Monoclinic Cr5Ag7O12 from first principles

The starting structure is that of Li7Fe5O12 (C2), with Fe replaced by Cr, and Li replaced by Ag.

VASP relaxed the atoms and the lattice in PBE+U, with PBE PAW potentials (O, Cr_pv, Ag), a 520 eV cutoff, Gaussian smearing of 0.05 eV, U = 3.7 eV on Cr d and 5×5×2 k-points along the computed cell's own vectors. r2SCAN was run once at that geometry, with no U, from the same starting spins. Its potential for Cr has the 3p shell in the core. The spins are collinear and spin–orbit coupling is left out, so no moment has an orbital part. An atom's moment is the part within a sphere round it, so the atoms' moments needn't add up to the cell's. In a test, such moments on V to Ni lay typically 0.2 to 0.4 μB from measured ordered moments. In a test, a search of spin orders like the one below ended with antiparallel spins for three in four known antiferromagnets, and with parallel ones for seven in eight ferromagnets.

Computing times, on virtual CPUs of a shared server
Method | k-points | Work | Runs | Total CPU time
PBE+U (VASP) | 5×5×2 | 1 cell of 24 atoms, relaxed | 5 | 2.5 h
r2SCAN (VASP) | 5×5×2 | 1 cell of 24 atoms, fixed geometry | 1 | 73 min
A total includes any relaxation, mostly from another method's geometry, and further runs for band edges, spin states, other properties or references, whose cells and meshes can differ.

A machine-learned potential finds that the relaxed structure, once disturbed, distorts and gains about 32 meV per atom or more. The PBE+U formation energy is against the pure elements, each relaxed by the same method but with no U on Cr. It includes the fitted corrections of Wang et al. (2021) that the Materials Project uses: −0.687 eV for each O and −1.999 eV for each Cr. In a test on known compounds, such values lay typically 0.05 eV per atom from measured enthalpies, and over 0.18 in one case of ten. It doesn't show whether the crystal is stable against other compounds.

The crystal is monoclinic (C2). Its 24-atom cell in fractional coordinates:
a, b, c = 5.604, 5.604, 9.996 Å; α, β, γ = 95.12°, 95.12°, 111.4°
O 0.3049 0.0862 0.8913
O 0.9138 0.6951 0.1087
O 0.2912 0.7946 0.3784
O 0.2054 0.7088 0.6216
O 0.5324 0.7071 0.8797
O 0.2929 0.4676 0.1203
O 0.7849 0.6163 0.3883
O 0.3836 0.2151 0.6117
O 0.7719 0.3065 0.8576
O 0.6935 0.2281 0.1424
O 0.1102 0.2814 0.3905
O 0.7186 0.8898 0.6095
Cr 0.0825 0.9175 0.5
Cr 0.4955 0.9978 0.747
Cr 0.0022 0.5045 0.253
Cr 0.4147 0.5853 0.5
Cr 0.5867 0.4133 0
Ag 0.2511 0.7489 0
Ag 0.6677 0.8691 0.2452
Ag 0.8319 0.6474 0.7483
Ag 0.1309 0.3323 0.7548
Ag 0.3526 0.1681 0.2517
Ag 0.7459 0.2541 0.5
Ag 0.9347 0.0653 0

Spin moments in μB, in the same order of atoms:
PBE+U: −0.05 −0.05 −0.10 −0.10 −0.01 −0.01 −0.06 −0.06 −0.05 −0.05 −0.04 −0.04 3.04 3.00 3.00 3.06 3.00 0.03 0.00 0.00 0.00 0.00 0.01 0.00
r2SCAN: −0.03 −0.03 −0.07 −0.07 0.03 0.03 −0.04 −0.04 −0.03 −0.03 −0.02 −0.02 2.96 2.93 2.93 2.99 2.92 0.06 0.00 0.01 0.00 0.01 0.02 0.00

Property | Method and value
Net spin moment of the 24-atom cell | PBE+U gives 15.00 μB, r2SCAN gives 15.00 μB
Formation energy | PBE+U gives −1.231 eV/atom
Volume | PBE+U gives 12.03 Å³ per atom

In PBE+U the state given has parallel spins, and a gap at the computed k-points. Its spins started with sizes of 4 μB on Cr. The crystal was first relaxed from a start with parallel spins, and two other patterns of signs were then tried at that geometry. The first state is the one given. The nearest other had antiparallel spins that don't cancel, with a net moment of 9.00 μB for this cell, and lay 4 meV per atom of Cr above it. So small a difference leaves the true order open. The relaxation kept the symmetry of the atoms and their starting spins. Any distortions of under 0.02 Å were then averaged out.